Relaxed structures: Au5Sn

In Au5Sn, every Au atom was replaced by Si or In. Each began in the structure of Au5Sn, and the atoms and the lattice relaxed within its symmetry.

Au5Sn (R32), relaxed in vdW-DF-cx (SIESTA):
{"group": "R32", "cell": {"a": 5.109, "c": 14.385}, "sites": [["Au", "6c", 0, 0, 0.3305], ["Au", "9e", 0, 0.6726, 0.5], ["Sn", "3a", 0, 0, 0]]}

Si5Sn (R32), unstable to distortion according to a learned potential, relaxed in vdW-DF-cx (SIESTA):
{"group": "R32", "cell": {"a": 6.037, "c": 10.306}, "sites": [["Si", "6c", 0, 0, 0.2984], ["Si", "9e", 0, 0.7332, 0.5], ["Sn", "3a", 0, 0, 0]]}

In5Sn (R32), relaxed in vdW-DF-cx (SIESTA):
{"group": "R32", "cell": {"a": 5.763, "c": 16.843}, "sites": [["In", "6c", 0, 0, 0.3314], ["In", "9e", 0, 0.6672, 0.5], ["Sn", "3a", 0, 0, 0]]}
